Crystal record: In2B2N3P (Cm)

This crystal was modelled from Al2B2N3P (Cm; itself made from BN by substitution) by replacing Al by In.

Method
Structure relaxed by PBE in the program VASP. Also run on that structure: r2SCAN (VASP). Relaxed separately: the machine-learned potential PET-MAD-S 1.6.

Computing times, on virtual CPUs of a shared server
Method | k-points | One run
PBE (VASP) | 9×6×9 | 2.9 min on 1 CPU
r2SCAN (VASP) | 9×6×9 | 4.3 min on 2 CPUs
PET-MAD-S 1.6 | n/a | under 1 s on 1 CPU
One run is the wall time to compute the 8-atom cell from scratch, at fixed geometry with those k-points, plus any analysis of its bands, orbitals and charges, which differs between methods.

A machine-learned potential finds that this structure, once disturbed, distorts and gains at least 176 meV per atom. The formation energy's elemental references include orthorhombic P.

Structure
data_In2B2N3P
_symmetry_space_group_name_H-M 'Cm'
_symmetry_Int_Tables_number 8
_cell_length_a 12.064
_cell_length_b 3.305
_cell_length_c 5.534
_cell_angle_alpha 90
_cell_angle_beta 115.49
_cell_angle_gamma 90
loop_
_atom_site_label
_atom_site_fract_x
_atom_site_fract_y
_atom_site_fract_z
B1 0.9854 0 0.6669
B2 0.4822 0 0.1192
N1 0.8528 0 0.5172
N2 0.5352 0 0.8873
N3 0.3407 0 0.0152
In1 0.7408 0 0.0791
In2 0.2677 0 0.5977
P1 0.0451 0 0.3674

Stability
At 0 K, PET-MAD-S 1.6 finds it unstable, with imaginary vibration at the zone centre (down to 386i cm⁻¹). In PBE it is unstable against its elements.

Properties
Property | PBE | PET-MAD-S 1.6 | r2SCAN
Band gap (eV) | 0.00 | n/a | 0.22
Formation energy (eV/atom) | 0.070 | −0.064 | n/a
Volume per atom (Å³) | 12.45 | 12.20 | n/a

It has no band gap in PBE.